Relaxed structures: ScPd14Zn

One point defect at a time was put into ScPd14Zn: Pd vacancy (site 2 of 5); Zn-on-Pd antisite (site 3 of 5); Pd vacancy (site 4 of 5). The perfect cell has 32 atoms. Its lattice was held, and the atoms relaxed.

A neutral Pd vacancy (site 2 of 5) in ScPd14Zn (P4/mmm), 32-atom cell, relaxed in r2SCAN:
{"group": "I4/mmm", "cell": {"a": 7.823, "c": 15.692}, "sites": [["Pd", "2a", 0, 0, 0], ["Pd", "4c", 0, 0.5, 0], ["Pd", "8f", 0.25, 0.25, 0.25], ["Pd", "8h", 0.2498, 0.2498, 0.5], ["Pd", "16n", 0, 0.2457, 0.3762], ["Pd", "16n", 0, 0.2496, 0.1264], ["Sc", "4d", 0, 0.5, 0.25], ["Zn", "4e", 0, 0, 0.2509]]}

A neutral Pd vacancy (site 2 of 5) in ScPd14Zn (P4/mmm), 32-atom cell, relaxed in PBEsol:
{"group": "I4/mmm", "cell": {"a": 7.762, "c": 15.568}, "sites": [["Pd", "2a", 0, 0, 0], ["Pd", "4c", 0, 0.5, 0], ["Pd", "8f", 0.25, 0.25, 0.25], ["Pd", "8h", 0.2496, 0.2496, 0.5], ["Pd", "16n", 0, 0.2459, 0.3765], ["Pd", "16n", 0, 0.2495, 0.1258], ["Sc", "4d", 0, 0.5, 0.25], ["Zn", "4e", 0, 0, 0.2508]]}

A neutral Zn-on-Pd antisite (site 3 of 5) in ScPd14Zn (P4/mmm), 32-atom cell, relaxed in r2SCAN:
{"group": "Fmmm", "cell": {"a": 11.064, "b": 11.064, "c": 15.692}, "sites": [["Pd", "4b", 0, 0, 0.5], ["Pd", "8e", 0.25, 0.25, 0], ["Pd", "8f", 0.25, 0.25, 0.25], ["Pd", "8g", 0.246, 0, 0], ["Pd", "8h", 0, 0.2466, 0], ["Pd", "8i", 0, 0, 0.2507], ["Pd", "32p", 0.1236, 0.125, 0.1259], ["Pd", "32p", 0.1249, 0.1258, 0.3744], ["Sc", "8d", 0.25, 0, 0.25], ["Zn", "4a", 0, 0, 0], ["Zn", "8c", 0, 0.25, 0.25]]}

A neutral Zn-on-Pd antisite (site 3 of 5) in ScPd14Zn (P4/mmm), 32-atom cell, relaxed in PBEsol:
{"group": "Fmmm", "cell": {"a": 10.978, "b": 10.978, "c": 15.568}, "sites": [["Pd", "4b", 0, 0, 0.5], ["Pd", "8e", 0.25, 0.25, 0], ["Pd", "8f", 0.25, 0.25, 0.25], ["Pd", "8g", 0.2468, 0, 0], ["Pd", "8h", 0, 0.2474, 0], ["Pd", "8i", 0, 0, 0.2504], ["Pd", "32p", 0.1238, 0.1251, 0.1254], ["Pd", "32p", 0.1248, 0.1258, 0.3747], ["Sc", "8d", 0.25, 0, 0.25], ["Zn", "4a", 0, 0, 0], ["Zn", "8c", 0, 0.25, 0.25]]}

A neutral Pd vacancy (site 4 of 5) in ScPd14Zn (P4/mmm), 32-atom cell, relaxed in r2SCAN:
{"group": "Fmmm", "cell": {"a": 11.064, "b": 11.064, "c": 15.692}, "sites": [["Pd", "4b", 0, 0, 0.5], ["Pd", "8c", 0, 0.25, 0.25], ["Pd", "8d", 0.25, 0, 0.25], ["Pd", "8e", 0.25, 0.25, 0], ["Pd", "8f", 0.25, 0.25, 0.25], ["Pd", "8i", 0, 0, 0.2511], ["Pd", "32p", 0.1216, 0.1238, 0.1218], ["Pd", "32p", 0.1254, 0.126, 0.3774], ["Sc", "8g", 0.2392, 0, 0], ["Zn", "8h", 0, 0.2478, 0]]}

A neutral Pd vacancy (site 4 of 5) in ScPd14Zn (P4/mmm), 32-atom cell, relaxed in PBEsol:
{"group": "Fmmm", "cell": {"a": 10.978, "b": 10.978, "c": 15.568}, "sites": [["Pd", "4b", 0, 0, 0.5], ["Pd", "8c", 0, 0.25, 0.25], ["Pd", "8d", 0.25, 0, 0.25], ["Pd", "8e", 0.25, 0.25, 0], ["Pd", "8f", 0.25, 0.25, 0.25], ["Pd", "8i", 0, 0, 0.2511], ["Pd", "32p", 0.1219, 0.1241, 0.1227], ["Pd", "32p", 0.1254, 0.1259, 0.377], ["Sc", "8g", 0.2389, 0, 0], ["Zn", "8h", 0, 0.2472, 0]]}
